Relaxed structures: W4CoNi

Hydrostatic pressure was applied to W4CoNi. The atoms and the lattice relaxed at each pressure.

W4CoNi (R-3m), at 3 GPa, spin-polarized, relaxed in PBEsol:
{"group": "R-3m", "cell": {"a": 4.204, "c": 17.97}, "sites": [["Co", "3a", 0, 0, 0], ["Ni", "3b", 0, 0, 0.5], ["W", "6c", 0, 0, 0.1316], ["W", "6c", 0, 0, 0.367]]}

W4CoNi (R-3m), at 6 GPa, spin-polarized, relaxed in PBEsol:
{"group": "R-3m", "cell": {"a": 4.196, "c": 17.83}, "sites": [["Co", "3a", 0, 0, 0], ["Ni", "3b", 0, 0, 0.5], ["W", "6c", 0, 0, 0.1318], ["W", "6c", 0, 0, 0.3668]]}

W4CoNi (R-3m), at 9 GPa, spin-polarized, relaxed in PBEsol:
{"group": "R-3m", "cell": {"a": 4.189, "c": 17.688}, "sites": [["Co", "3a", 0, 0, 0], ["Ni", "3b", 0, 0, 0.5], ["W", "6c", 0, 0, 0.132], ["W", "6c", 0, 0, 0.3665]]}
